Relaxed structures: Ba2TiSnO6

In Ba2TiSnO6, one O atom in 24 was replaced by N, F or S. All runs used one cell of 40 atoms, in which the atoms and the lattice relaxed.

N substituting for O in Ba2TiSnO6 (Fm-3m), 1 in 24, spin-polarized, relaxed in r2SCAN (VASP):
{"group": "P4mm", "cell": {"a": 8.142, "c": 8.155}, "sites": [["Ba", "4d", 0.248, 0.248, 0.7505], ["Ba", "4d", 0.25, 0.25, 0.2497], ["N", "1b", 0.5, 0.5, 0.7428], ["O", "1a", 0, 0, 0.2564], ["O", "1a", 0, 0, 0.7446], ["O", "1b", 0.5, 0.5, 0.2524], ["O", "2c", 0, 0.5, 0.2448], ["O", "2c", 0, 0.5, 0.7556], ["O", "4e", 0, 0.2439, 0.5003], ["O", "4e", 0, 0.2554, 0.0004], ["O", "4f", 0.2421, 0.5, 0.0011], ["O", "4f", 0.2553, 0.5, 0.4988], ["Sn", "1a", 0, 0, 0.0006], ["Sn", "1b", 0.5, 0.5, 0.0013], ["Sn", "2c", 0, 0.5, 0.5002], ["Ti", "1a", 0, 0, 0.4985], ["Ti", "1b", 0.5, 0.5, 0.499], ["Ti", "2c", 0, 0.5, 0.0004]]}

N substituting for O in Ba2TiSnO6 (Fm-3m), 1 in 24, spin-polarized, relaxed in PBEsol (VASP):
{"group": "P4mm", "cell": {"a": 8.106, "c": 8.112}, "sites": [["Ba", "4d", 0.2498, 0.2498, 0.7504], ["Ba", "4d", 0.2518, 0.2518, 0.2495], ["N", "1a", 0, 0, 0.258], ["O", "1a", 0, 0, 0.7473], ["O", "1b", 0.5, 0.5, 0.256], ["O", "1b", 0.5, 0.5, 0.743], ["O", "2c", 0, 0.5, 0.2438], ["O", "2c", 0, 0.5, 0.7557], ["O", "4e", 0, 0.244, 0.5014], ["O", "4e", 0, 0.2587, 0.9989], ["O", "4f", 0.244, 0.5, 0.9996], ["O", "4f", 0.2567, 0.5, 0.4996], ["Sn", "1a", 0, 0, 0.9996], ["Sn", "1b", 0.5, 0.5, 0.9993], ["Sn", "2c", 0, 0.5, 0.4998], ["Ti", "1a", 0, 0, 0.4999], ["Ti", "1b", 0.5, 0.5, 0.5014], ["Ti", "2c", 0, 0.5, 0.9997]]}

F substituting for O in Ba2TiSnO6 (Fm-3m), 1 in 24, spin-polarized, relaxed in r2SCAN (VASP):
{"group": "P4mm", "cell": {"a": 8.127, "c": 8.23}, "sites": [["Ba", "4d", 0.2522, 0.2522, 0.2497], ["Ba", "4d", 0.253, 0.253, 0.7506], ["F", "1a", 0, 0, 0.2531], ["O", "1a", 0, 0, 0.7418], ["O", "1b", 0.5, 0.5, 0.2553], ["O", "1b", 0.5, 0.5, 0.7445], ["O", "2c", 0, 0.5, 0.2484], ["O", "2c", 0, 0.5, 0.7509], ["O", "4e", 0, 0.2417, 0.496], ["O", "4e", 0, 0.2499, 0.0038], ["O", "4f", 0.2449, 0.5, 0.9995], ["O", "4f", 0.2569, 0.5, 0.5002], ["Sn", "1a", 0, 0, 0.9892], ["Sn", "1b", 0.5, 0.5, 0.0001], ["Sn", "2c", 0, 0.5, 0.4997], ["Ti", "1a", 0, 0, 0.5167], ["Ti", "1b", 0.5, 0.5, 0.4999], ["Ti", "2c", 0, 0.5, 0.001]]}

S substituting for O in Ba2TiSnO6 (Fm-3m), 1 in 24, relaxed in r2SCAN (VASP):
{"group": "P4mm", "cell": {"a": 8.132, "c": 8.41}, "sites": [["Ba", "4d", 0.2413, 0.2413, 0.7516], ["Ba", "4d", 0.2464, 0.2464, 0.2507], ["O", "1a", 0, 0, 0.2559], ["O", "1a", 0, 0, 0.7467], ["O", "1b", 0.5, 0.5, 0.2523], ["O", "2c", 0, 0.5, 0.2445], ["O", "2c", 0, 0.5, 0.7506], ["O", "4e", 0, 0.2423, 0.4995], ["O", "4e", 0, 0.2549, 0.0005], ["O", "4f", 0.2405, 0.5, 0.014], ["O", "4f", 0.255, 0.5, 0.4835], ["S", "1b", 0.5, 0.5, 0.7451], ["Sn", "1a", 0, 0, 0.0018], ["Sn", "1b", 0.5, 0.5, 0.0175], ["Sn", "2c", 0, 0.5, 0.5007], ["Ti", "1a", 0, 0, 0.4968], ["Ti", "1b", 0.5, 0.5, 0.4714], ["Ti", "2c", 0, 0.5, 0.0108]]}

S substituting for O in Ba2TiSnO6 (Fm-3m), 1 in 24, relaxed in PBEsol (VASP):
{"group": "P4mm", "cell": {"a": 8.095, "c": 8.359}, "sites": [["Ba", "4d", 0.2414, 0.2414, 0.7519], ["Ba", "4d", 0.2462, 0.2462, 0.2506], ["O", "1a", 0, 0, 0.2566], ["O", "1a", 0, 0, 0.7448], ["O", "1b", 0.5, 0.5, 0.2523], ["O", "2c", 0, 0.5, 0.2444], ["O", "2c", 0, 0.5, 0.7528], ["O", "4e", 0, 0.2419, 0.5004], ["O", "4e", 0, 0.2554, 0.9995], ["O", "4f", 0.2398, 0.5, 0.0139], ["O", "4f", 0.2558, 0.5, 0.4837], ["S", "1b", 0.5, 0.5, 0.7443], ["Sn", "1a", 0, 0, 0.002], ["Sn", "1b", 0.5, 0.5, 0.017], ["Sn", "2c", 0, 0.5, 0.5005], ["Ti", "1a", 0, 0, 0.4989], ["Ti", "1b", 0.5, 0.5, 0.4711], ["Ti", "2c", 0, 0.5, 0.0091]]}

S substituting for O in Ba2TiSnO6 (Fm-3m), 1 in 24, relaxed in vdW-DF3-opt1 (Quantum ESPRESSO):
{"group": "P4mm", "cell": {"a": 8.127, "c": 8.389}, "sites": [["Ba", "4d", 0.2417, 0.2417, 0.7518], ["Ba", "4d", 0.2461, 0.2461, 0.2506], ["O", "1a", 0, 0, 0.2568], ["O", "1a", 0, 0, 0.7447], ["O", "1b", 0.5, 0.5, 0.2526], ["O", "2c", 0, 0.5, 0.2441], ["O", "2c", 0, 0.5, 0.7528], ["O", "4e", 0, 0.2418, 0.5001], ["O", "4e", 0, 0.2554, 0.9998], ["O", "4f", 0.2398, 0.5, 0.0134], ["O", "4f", 0.2558, 0.5, 0.4842], ["S", "1b", 0.5, 0.5, 0.7443], ["Sn", "1a", 0, 0, 0.0018], ["Sn", "1b", 0.5, 0.5, 0.0172], ["Sn", "2c", 0, 0.5, 0.5007], ["Ti", "1a", 0, 0, 0.4987], ["Ti", "1b", 0.5, 0.5, 0.4713], ["Ti", "2c", 0, 0.5, 0.0091]]}
